Relaxed structures: Ca3STe2

One point defect at a time was put into Ca3STe2: Ca interstitial; O interstitial; Li interstitial. The perfect cell has 24 atoms. Its lattice was held, and the atoms relaxed.

Ca3STe2 (P-3m1), relaxed in PBEsol (VASP):
{"group": "P-3m1", "cell": {"a": 4.286, "c": 10.59}, "sites": [["Ca", "1a", 0, 0, 0], ["Ca", "2d", "1/3", "2/3", 0.6447], ["S", "1b", 0, 0, 0.5], ["Te", "2d", "1/3", "2/3", 0.1772]]}

A neutral Ca interstitial in Ca3STe2 (P-3m1), 24-atom cell, spin-polarized, relaxed in PBEsol (VASP):
{"group": "P3m1", "cell": {"a": 8.572, "c": 10.59}, "sites": [["Ca", "1a", 0, 0, 0.2687], ["Ca", "1a", 0, 0, 0.9672], ["Ca", "1b", "1/3", "2/3", 0.6387], ["Ca", "1c", "2/3", "1/3", 0.3615], ["Ca", "3d", 0.0013, 0.5006, 0.9848], ["Ca", "3d", 0.1941, 0.3883, 0.3628], ["Ca", "3d", 0.337, 0.1685, 0.64], ["S", "1a", 0, 0, 0.5089], ["S", "3d", 0.5037, 0.0073, 0.5013], ["Te", "1b", "1/3", "2/3", 0.1552], ["Te", "1c", "2/3", "1/3", 0.8179], ["Te", "3d", 0.1683, 0.3365, 0.8125], ["Te", "3d", 0.3502, 0.1751, 0.168]]}

A neutral Ca interstitial in Ca3STe2 (P-3m1), 24-atom cell, spin-polarized, relaxed in r2SCAN (VASP):
{"group": "P3m1", "cell": {"a": 8.693, "c": 10.721}, "sites": [["Ca", "1a", 0, 0, 0.2718], ["Ca", "1a", 0, 0, 0.9674], ["Ca", "1b", "1/3", "2/3", 0.6384], ["Ca", "1c", "2/3", "1/3", 0.3592], ["Ca", "3d", 0.0003, 0.5002, 0.985], ["Ca", "3d", 0.1966, 0.3932, 0.3625], ["Ca", "3d", 0.337, 0.1685, 0.6405], ["S", "1a", 0, 0, 0.5103], ["S", "3d", 0.5053, 0.0106, 0.501], ["Te", "1b", "1/3", "2/3", 0.1521], ["Te", "1c", "2/3", "1/3", 0.8178], ["Te", "3d", 0.1682, 0.3364, 0.8128], ["Te", "3d", 0.3472, 0.1736, 0.168]]}

A neutral O interstitial in Ca3STe2 (P-3m1), 24-atom cell, relaxed in PBEsol (VASP):
25
Lattice="8.5717 0 0 -4.2859 7.4234 0 0 0 10.5895" pbc="T T T"
Ca 0.102 0.241 0.145
Ca 2.026 3.606 0.133
O 0.95 2.018 1.413
Te 2.622 0.956 1.941
Te 6.302 1.277 1.857
Te 4.255 4.998 1.873
Te -0.074 5.156 1.864
Ca 0.095 2.479 3.491
Ca 2.135 6.243 3.757
Ca 4.384 2.592 3.874
Ca -2.188 6.091 3.9
S 0.016 0.043 5.241
S 2.158 3.74 5.232
S 4.303 0.033 5.318
S -2.081 3.712 5.325
Ca 6.456 1.235 6.832
Ca 2.126 1.294 6.794
Ca 0.06 4.995 6.832
Ca 4.325 4.971 6.807
Te -0.031 2.54 8.663
Te 4.259 2.534 8.696
Te 2.304 6.148 8.712
Te -2.157 6.253 8.693
Ca 0.166 7.392 10.307
Ca -2.175 3.782 10.57

A neutral Li interstitial in Ca3STe2 (P-3m1), 24-atom cell, spin-polarized, relaxed in PBEsol (VASP):
{"group": "P3m1", "cell": {"a": 8.572, "c": 10.59}, "sites": [["Ca", "1a", 0, 0, 0.6303], ["Ca", "1b", "1/3", "2/3", 0.3429], ["Ca", "1c", "2/3", "1/3", 0.0058], ["Ca", "3d", 0.0263, 0.5131, 0.6278], ["Ca", "3d", 0.1661, 0.3322, 0.9933], ["Ca", "3d", 0.3328, 0.1664, 0.3469], ["Li", "1c", "2/3", "1/3", 0.7238], ["S", "1c", "2/3", "1/3", 0.4997], ["S", "3d", 0.1663, 0.3326, 0.4875], ["Te", "1a", 0, 0, 0.1679], ["Te", "1b", "1/3", "2/3", 0.8204], ["Te", "3d", 0.0011, 0.5006, 0.1699], ["Te", "3d", 0.3348, 0.1674, 0.811]]}

A neutral Li interstitial in Ca3STe2 (P-3m1), 24-atom cell, spin-polarized, relaxed in r2SCAN (VASP):
{"group": "P3m1", "cell": {"a": 8.693, "c": 10.721}, "sites": [["Ca", "1a", 0, 0, 0.6317], ["Ca", "1b", "1/3", "2/3", 0.3427], ["Ca", "1c", "2/3", "1/3", 0.0063], ["Ca", "3d", 0.0273, 0.5137, 0.6281], ["Ca", "3d", 0.1662, 0.3324, 0.993], ["Ca", "3d", 0.332, 0.166, 0.3465], ["Li", "1c", "2/3", "1/3", 0.7229], ["S", "1c", "2/3", "1/3", 0.5004], ["S", "3d", 0.1661, 0.3322, 0.4879], ["Te", "1a", 0, 0, 0.1669], ["Te", "1b", "1/3", "2/3", 0.8204], ["Te", "3d", 0.001, 0.5005, 0.1699], ["Te", "3d", 0.3365, 0.1683, 0.8109]]}
